Relaxed structures: CdZnTe2

Films of CdZnTe2 with (100) faces were cut to different thicknesses. Each has the bulk's composition, and bare surfaces. Indices refer to the conventional cell of the ordered crystal (Pmn21). The in-plane lattice was held at the bulk's, and all atoms relaxed.

The (100) surface of CdZnTe2 (Pmn21), 4.5 Å film, relaxed in r2SCAN (VASP):
8
Lattice="7.7969 0 0 0 7.3194 0 0 0 15.2532" pbc="T T F"
Te 7.006 4.608 6.203
Te 4.485 1.143 6.395
Zn 4.88 3.56 7.246
Cd 6.779 7.157 7.285
Cd 1.018 3.497 7.968
Zn 2.917 7.22 8.007
Te 3.312 4.803 8.858
Te 0.791 0.949 9.051

The (100) surface of CdZnTe2 (Pmn21), 4.5 Å film, relaxed in PBE (Quantum ESPRESSO):
8
Lattice="7.8745 0 0 0 7.4004 0 0 0 15.2532" pbc="T T F"
Te 7.058 4.665 6.189
Te 4.554 1.151 6.369
Zn 4.913 3.598 7.256
Cd 6.864 7.237 7.292
Cd 1.011 3.536 7.961
Zn 2.962 7.298 7.997
Te 3.32 4.851 8.884
Te 0.817 0.965 9.064

The (100) surface of CdZnTe2 (Pmn21), 6.8 Å film, relaxed in r2SCAN (VASP):
12
Lattice="7.7969 0 0 0 7.3194 0 0 0 17.5063" pbc="T T F"
Te 7.167 4.491 6.274
Te 4.293 1.082 6.444
Cd 6.692 7.128 6.943
Zn 4.94 3.495 7.079
Zn 3.368 0.196 8.753
Te 0.749 0.924 8.753
Cd 0.579 3.805 8.753
Te 3.345 4.77 8.753
Zn 4.94 3.495 10.428
Cd 6.692 7.128 10.563
Te 4.293 1.082 11.062
Te 7.167 4.491 11.232

The (100) surface of CdZnTe2 (Pmn21), 6.8 Å film, relaxed in PBE (Quantum ESPRESSO):
12
Lattice="7.8745 0 0 0 7.4004 0 0 0 17.5063" pbc="T T F"
Te 7.235 4.544 6.251
Te 4.343 1.087 6.414
Cd 6.769 7.209 6.927
Zn 4.977 3.537 7.063
Zn 3.422 0.2 8.753
Te 0.765 0.937 8.753
Cd 0.567 3.841 8.753
Te 3.362 4.82 8.753
Zn 4.977 3.537 10.443
Cd 6.769 7.209 10.58
Te 4.343 1.087 11.092
Te 7.235 4.544 11.255

The (100) surface of CdZnTe2 (Pmn21), 9.0 Å film, relaxed in r2SCAN (VASP):
16
Lattice="7.7969 0 0 0 7.3194 0 0 0 19.7595" pbc="T T F"
Te 7.127 4.485 6.192
Te 4.357 1.059 6.496
Cd 6.72 7.067 7.08
Zn 4.977 3.467 7.172
Cd 0.653 3.753 8.561
Zn 3.342 0.137 8.725
Te 0.772 0.907 8.834
Te 3.352 4.743 8.781
Te 7.025 4.566 10.925
Te 4.445 1.084 10.978
Zn 4.455 3.797 11.035
Cd 7.143 0.094 11.199
Zn 2.82 7.127 12.588
Cd 1.077 3.407 12.679
Te 3.44 4.719 13.263
Te 0.669 0.825 13.568

The (100) surface of CdZnTe2 (Pmn21), 9.0 Å film, relaxed in PBE (Quantum ESPRESSO):
16
Lattice="7.8745 0 0 0 7.4004 0 0 0 19.7595" pbc="T T F"
Te 7.195 4.54 6.163
Te 4.4 1.065 6.446
Cd 6.792 7.156 7.04
Zn 5.01 3.509 7.135
Cd 0.644 3.793 8.557
Zn 3.382 0.131 8.704
Te 0.781 0.919 8.815
Te 3.373 4.788 8.779
Te 7.094 4.62 10.944
Te 4.501 1.088 10.98
Zn 4.493 3.831 11.055
Cd 7.23 0.093 11.203
Zn 2.865 7.209 12.625
Cd 1.082 3.456 12.72
Te 3.474 4.765 13.313
Te 0.68 0.84 13.596
